Computed properties of Ca4I5Cl3 (Cm)

Ca4I5Cl3 was derived from CaI2 (C2/m) by replacing 37.5% of the I by Cl in an ordered pattern.

Our DFT code relaxed the cell in r2SCAN+D3(BJ), with our DFT code's soft PAW datasets, plane waves to 500 eV, Gaussian smearing of 0.02 eV. A copy was also relaxed with the hybrid HSE06+D3(BJ) (our DFT code).

Computing times, on virtual CPUs of a shared AMD EPYC server
Method | k-points | One run
r2SCAN+D3(BJ) (our DFT code) | 6×4×6 | 2.2 min on 2 CPUs
r2SCAN+rVV10 (our DFT code) | 6×4×6 | 96 s on 2 CPUs
DD-RSH-CAM (VASP) | 3×2×3 | not given
HSE06+D3(BJ) (our DFT code) | 4×2×4 | 2 min on 2 CPUs
One run is the wall time to compute the 12-atom cell from scratch, at fixed geometry with those k-points, plus any analysis of its bands, orbitals and charges, which differs between methods. One run of DD-RSH-CAM (VASP) leaves out the run for its permittivity. Semilocal runs correct the energies, forces and stresses of HSE06+D3(BJ) (our DFT code) for a coarse k-mesh, and a single run's time leaves them out.

Spin-orbit coupling is left out of the properties listed below, though the crystal holds I. The formation energy's elemental references include the I2 molecule. HSE06+D3(BJ) (our DFT code): In tests on layered crystals, this functional made a layer's own lattice about 1% too small, and put the layers about 3% too close. The HSE06+D3(BJ) k-mesh is coarse, which can put its gap about 0.05 eV off.

data_Ca4I5Cl3
_symmetry_space_group_name_H-M 'Cm'
_symmetry_Int_Tables_number 8
_cell_length_a 27.464
_cell_length_b 4.335
_cell_length_c 7.435
_cell_angle_alpha 90
_cell_angle_beta 100.32
_cell_angle_gamma 90
loop_
_atom_site_label
_atom_site_fract_x
_atom_site_fract_y
_atom_site_fract_z
Ca1 0.0043 0 0.0492
Ca2 0.5024 0 0.5492
Ca3 0.7428 0 0.1918
Ca4 0.2426 0 0.7051
I1 0.8122 0 0.9057
I2 0.3105 0 0.4134
I3 0.6743 0 0.4875
Cl1 0.1969 0 0.0031
I4 0.5739 0 0.9306
Cl2 0.0485 0 0.4114
Cl3 0.9568 0 0.69
I5 0.4349 0 0.163

Property | Method and value
Band gap (eV) | r2SCAN+D3(BJ) gives 4.24, HSE06+D3(BJ) gives 4.83
Formation energy (eV/atom) | r2SCAN+D3(BJ) gives −2.350, HSE06+D3(BJ) gives −2.336
Volume per atom (Å³) | r2SCAN+D3(BJ) gives 36.29, HSE06+D3(BJ) gives 34.37
Bulk modulus (GPa) | HSE06+D3(BJ) gives 17

In r2SCAN+D3(BJ) the gap is nearly direct in this ordered cell; the valence edge is mainly I p; the conduction edge is mainly Ca d. The hybrid DD-RSH-CAM in the program VASP disagrees on the band gap, giving 6.60 eV.

At 0 K, r2SCAN+D3(BJ) finds no imaginary vibration at the zone centre. Its r2SCAN+D3(BJ) energy of mixing from CaI2 and CaCl2 in the R-3m structure is +16 meV/atom.